Relaxed structures: Ti2RhN

In Ti2RhN, one N atom in 7 was replaced by C or P. All runs used one cell of 28 atoms, in which the atoms and the lattice relaxed.

Ti2RhN (R-3m), relaxed in PBEsol:
{"group": "R-3m", "cell": {"a": 2.914, "c": 19.663}, "sites": [["N", "3b", 0, 0, 0.5], ["Rh", "3a", 0, 0, 0], ["Ti", "6c", 0, 0, 0.227]]}

Ti2RhN (R-3m), relaxed in HSE06:
{"group": "R-3m", "cell": {"a": 2.934, "c": 19.521}, "sites": [["N", "3b", 0, 0, 0.5], ["Rh", "3a", 0, 0, 0], ["Ti", "6c", 0, 0, 0.2279]]}

Ti2RhN (R-3m), relaxed in HSE12s:
{"group": "R-3m", "cell": {"a": 2.929, "c": 19.447}, "sites": [["N", "3b", 0, 0, 0.5], ["Rh", "3a", 0, 0, 0], ["Ti", "6c", 0, 0, 0.228]]}

C substituting for N in Ti2RhN (R-3m), 1 in 7, relaxed in r2SCAN:
{"group": "R-3", "cell": {"a": 7.796, "c": 19.706}, "sites": [["C", "3a", 0, 0, 0], ["N", "18f", 0.047, 0.8098, 0.6667], ["Rh", "3b", 0, 0, 0.5], ["Rh", "18f", 0.0498, 0.811, 0.1665], ["Ti", "6c", 0, 0, 0.2722], ["Ti", "18f", 0.0467, 0.809, 0.394], ["Ti", "18f", 0.0479, 0.8087, 0.9388]]}

C substituting for N in Ti2RhN (R-3m), 1 in 7, relaxed in PBEsol:
{"group": "R-3", "cell": {"a": 7.724, "c": 19.664}, "sites": [["C", "3a", 0, 0, 0], ["N", "18f", 0.0472, 0.8097, 0.6667], ["Rh", "3b", 0, 0, 0.5], ["Rh", "18f", 0.0495, 0.8109, 0.1666], ["Ti", "6c", 0, 0, 0.2727], ["Ti", "18f", 0.0467, 0.809, 0.3935], ["Ti", "18f", 0.0479, 0.8085, 0.9392]]}

C substituting for N in Ti2RhN (R-3m), 1 in 7, relaxed in HSE06:
{"group": "R-3", "cell": {"a": 7.781, "c": 19.508}, "sites": [["C", "3b", 0, 0, 0.5], ["N", "18f", 0.047, 0.2371, 0.1667], ["Rh", "3a", 0, 0, 0], ["Rh", "18f", 0.0502, 0.2389, 0.6664], ["Ti", "6c", 0, 0, 0.2282], ["Ti", "18f", 0.0468, 0.2377, 0.8944], ["Ti", "18f", 0.0478, 0.2388, 0.4384]]}

P substituting for N in Ti2RhN (R-3m), 1 in 7, relaxed in r2SCAN:
{"group": "R-3", "cell": {"a": 7.922, "c": 19.708}, "sites": [["N", "18f", 0.0443, 0.2348, 0.1663], ["P", "3b", 0, 0, 0.5], ["Rh", "3a", 0, 0, 0], ["Rh", "18f", 0.0558, 0.2385, 0.6674], ["Ti", "6c", 0, 0, 0.2261], ["Ti", "18f", 0.044, 0.2361, 0.8937], ["Ti", "18f", 0.053, 0.2611, 0.4346]]}

P substituting for N in Ti2RhN (R-3m), 1 in 7, relaxed in PBEsol:
{"group": "R-3", "cell": {"a": 7.848, "c": 19.662}, "sites": [["N", "18f", 0.0444, 0.235, 0.1664], ["P", "3b", 0, 0, 0.5], ["Rh", "3a", 0, 0, 0], ["Rh", "18f", 0.0552, 0.2378, 0.6673], ["Ti", "6c", 0, 0, 0.2257], ["Ti", "18f", 0.0437, 0.2363, 0.8933], ["Ti", "18f", 0.0531, 0.2618, 0.4351]]}

P substituting for N in Ti2RhN (R-3m), 1 in 7, relaxed in HSE06:
{"group": "R-3", "cell": {"a": 7.898, "c": 19.559}, "sites": [["N", "18f", 0.0445, 0.8095, 0.6663], ["P", "3a", 0, 0, 0], ["Rh", "3b", 0, 0, 0.5], ["Rh", "18f", 0.0545, 0.8159, 0.1677], ["Ti", "6c", 0, 0, 0.2737], ["Ti", "18f", 0.0442, 0.8084, 0.394], ["Ti", "18f", 0.0528, 0.7919, 0.9343]]}

P substituting for N in Ti2RhN (R-3m), 1 in 7, relaxed in HSE12s:
{"group": "R-3", "cell": {"a": 7.885, "c": 19.487}, "sites": [["N", "18f", 0.0445, 0.8096, 0.6663], ["P", "3a", 0, 0, 0], ["Rh", "3b", 0, 0, 0.5], ["Rh", "18f", 0.0547, 0.8157, 0.1677], ["Ti", "6c", 0, 0, 0.2735], ["Ti", "18f", 0.0441, 0.8083, 0.3941], ["Ti", "18f", 0.0527, 0.7921, 0.9341]]}
